Computed properties of CsRbAgSb (Ama2)

The starting structure is a calculated one from the Open Quantum Materials Database.

The geometry is from r2SCAN (our DFT code, 500 eV cutoff) under symmetry constraints. Single-point runs followed with G0W0@HSE06 (VASP). Values from PBEsol (our DFT code) follow a separate relaxation.

Computing times, on virtual CPUs of a shared AMD EPYC server
Method | k-points | One run
r2SCAN (our DFT code) | 4×4×4 | 79 s on 1 CPU
PBEsol (our DFT code) | 4×4×4 | 43 s on 1 CPU
rSCAN (GPAW) | 4×4×4 | not given
TASK (GPAW) | 4×4×4 | not given
HSE06 (VASP) | 2×2×2 | not given
MN12-SX (VASP) | 2×2×2 | not given
G0W0@HSE06 (VASP) | 2×2×2 | not given
evGW@r2SCAN (VASP) | 2×2×2 | not given
One run is the wall time to compute the 8-atom cell from scratch, at fixed geometry with those k-points, plus any analysis of its bands, orbitals and charges, which differs between methods.

The G0W0@HSE06 gap is rough, as its basis and k-mesh aren't fully converged. Spin-orbit coupling is left out of the properties listed below, though the crystal holds Sb.

Property | Method and value
Band gap (eV) | r2SCAN gives 1.54, G0W0@HSE06 gives 2.22, PBEsol gives 1.22
Formation energy (eV/atom) | r2SCAN gives −0.492, PBEsol gives −0.369
Volume per atom (Å³) | r2SCAN gives 40.46, PBEsol gives 38.48
Mean static permittivity | r2SCAN gives 10.8
Bulk modulus (GPa) | PBEsol gives 16
Harmonic-mean electron mass (m_e) | PBEsol gives 0.590

In r2SCAN the valence edge is mainly Sb p. evGW@r2SCAN tends to overestimate gaps. The self-consistent evGW@r2SCAN in the program VASP gives a band gap of 2.36 eV. Local-orbital PBEsol in the program CP2K disagrees on the harmonic-mean electron mass, giving 0.248 m_e.

At 0 K, r2SCAN finds no imaginary vibration at the zone centre.

The crystal is orthorhombic (Ama2). Its primitive cell in fractional coordinates:
a, b, c = 6.719, 7.086, 7.086 Å; α, β, γ = 73.59°, 90°, 90°
Rb 0.25 0.5089 0.8188
Rb 0.75 0.8188 0.5089
Ag 0 0.3262 0.3262
Ag 0.5 0.3262 0.3262
Sb 0.25 0.0849 0.582
Sb 0.75 0.582 0.0849
Cs 0.25 0.8468 0.153
Cs 0.75 0.153 0.8468